Monoclinic K2SiS3 from first principles

K2SiS3 was modelled from Cs2SiS3 (C2/m) by replacing Cs by K.

Structure relaxed by HSE06 in the program VASP. Also run on that structure: TPSS (Quantum ESPRESSO). Relaxed separately: r2SCAN (VASP) and the machine-learned potential PET-MAD-S 1.6.

Computing times, on virtual CPUs of a shared Intel Xeon server
Method | k-points | One run
HSE06 (VASP) | 3×3×2 | not given
r2SCAN (VASP) | 4×4×3 | not given
TPSS (Quantum ESPRESSO) | 4×4×3 | 5.9 min on 2 CPUs
HSE12s (VASP) | 2×2×2 | not given
PET-MAD-S 1.6 | n/a | under 1 s on 1 CPU
One run is the wall time to compute the 12-atom cell from scratch, at fixed geometry with those k-points, plus any analysis of its bands, orbitals and charges, which differs between methods. Semilocal runs correct the energies, forces and stresses of HSE06 (VASP) for a coarse k-mesh, and a single run's time leaves them out.

The formation energy's elemental references include the S8 molecule. The HSE06 k-mesh is coarse, which can put its gap about 0.05 eV off.

Property | Method and value
Band gap (eV) | HSE06 gives 3.86, r2SCAN gives 3.15, TPSS gives 3.09
Formation energy (eV/atom) | HSE06 gives −1.216, r2SCAN gives −1.313, PET-MAD-S 1.6 gives −1.344
Volume per atom (Å³) | HSE06 gives 27.96, r2SCAN gives 27.28, PET-MAD-S 1.6 gives 27.24
Harmonic-mean electron mass (m_e) | r2SCAN gives 0.843, TPSS gives 0.877
Harmonic-mean hole mass (m_e) | r2SCAN gives 2.09
Highest TO phonon at Γ (cm⁻¹) | PET-MAD-S 1.6 gives 581

In HSE06 the gap is indirect; the valence edge is mainly S p.

At 0 K, PBEsol in the program VASP finds almost no stiffness against one strain, though SG4 in the program VASP finds no imaginary vibration at the zone centre.

The crystal is monoclinic (C2/m). Its primitive cell in extended XYZ format, in Å:
12
Lattice="6.5616 -3.3525 0.0124 6.5616 3.3525 0.0124 -5.497 0 7.6152" pbc="T T T"
Si 0.502 0 6.259
Si 7.124 0 1.381
S 6.562 -1.61 0.012
S 6.562 1.61 0.012
S -1.55 0 5.94
S 9.176 0 1.7
S 1.729 0 4.591
S 5.897 0 3.049
K -0.934 0 2.823
K 8.56 0 4.817
K 3.089 0 1.452
K 4.538 0 6.188

Si has 4 S at 2.07 to 2.19 Å.